Trigonal Cd2FeNi3O8 from first principles

The starting structure is that of ZnFe2O4 (R-3m), with the Fe on one of its sites replaced by Ni, and Zn replaced by Cd.

VASP relaxed the atoms and the lattice in PBE+U, with PBE PAW potentials (O, Fe_pv, Ni_pv, Cd), a 520 eV cutoff, Gaussian smearing of 0.05 eV, U = 5.3 eV on Fe d, U = 6.2 eV on Ni d and 5×5×5 k-points along the computed cell's own vectors. r2SCAN was run once at that geometry, with no U, from the same starting spins. The spins are collinear and spin–orbit coupling is left out, so no moment has an orbital part. An atom's moment is the part within a sphere round it, so the atoms' moments needn't add up to the cell's. In a test, such moments on V to Ni lay typically 0.2 to 0.4 μB from measured ordered moments. In a test, a search of spin orders like the one below ended with antiparallel spins for three in four known antiferromagnets, and with parallel ones for seven in eight ferromagnets.

Computing times, on virtual CPUs of a shared Intel Xeon server
Method | k-points | Work | Runs | Total CPU time
PBE+U (VASP) | 5×5×5 | 1 cell of 14 atoms, relaxed | 14 | 13 h
r2SCAN (VASP) | 5×5×5 | 1 cell of 14 atoms, fixed geometry | 1 | 28 min
A total includes any relaxation, mostly from another method's geometry, and further runs for band edges, spin states, other properties or references, whose cells and meshes can differ.

In a metal, r2SCAN tends to overstate moments. The PBE+U formation energy is against the pure elements, each relaxed by the same method but with no U on Fe or Ni. It includes the fitted corrections of Wang et al. (2021) that the Materials Project uses: −0.687 eV for each O, −2.256 eV for each Fe and −2.541 eV for each Ni. In a test on known compounds, such values lay typically 0.05 eV per atom from measured enthalpies, and over 0.18 in one case of ten. It doesn't show whether the crystal is stable against other compounds.

Property | Method and value
Net spin moment of the 14-atom cell | PBE+U gives 8.00 μB, r2SCAN gives 8.00 μB
Formation energy | PBE+U gives −1.222 eV/atom
Volume | PBE+U gives 11.78 Å³ per atom

In PBE+U the state given has parallel spins, and no gap or one of under 0.1 eV. Its spins started with sizes of 5 μB on Fe and 3 μB on Ni. The crystal was first relaxed from a start with parallel spins, and two other patterns of signs were then tried at that geometry. The first state is the one given. The nearest other had antiparallel spins that don't cancel, with a net moment of 3.40 μB for this cell, and lay 50 meV per atom of Fe or Ni above it. An order that wasn't tried may lie lower. The relaxation kept the symmetry of the atoms and their starting spins. Any distortions of under 0.02 Å were then averaged out.

The crystal is trigonal (R-3m). Its 14-atom cell in POSCAR format:
Cd2FeNi3O8
1.0
3.0868 1.7822 4.9959
-3.0868 1.7822 4.9959
0 -3.5643 4.9959
O Fe Ni Cd
8 1 3 2
Direct
0.6962 0.2697 0.2697
0.2703 0.2703 0.2703
0.2697 0.6962 0.2697
0.7303 0.7303 0.3038
0.7303 0.3038 0.7303
0.7297 0.7297 0.7297
0.2697 0.2697 0.6962
0.3038 0.7303 0.7303
0.5 0.5 0.5
0.5 0.5 0
0 0.5 0.5
0.5 0 0.5
0.8743 0.8743 0.8743
0.1257 0.1257 0.1257

Spin moments in μB, in the same order of atoms:
PBE+U: −0.06 −0.20 −0.06 −0.06 −0.06 −0.20 −0.06 −0.06 4.18 1.53 1.53 1.53 0.01 0.01
r2SCAN: 0.07 −0.02 0.07 0.07 0.07 −0.02 0.07 0.07 3.92 1.15 1.15 1.15 0.03 0.03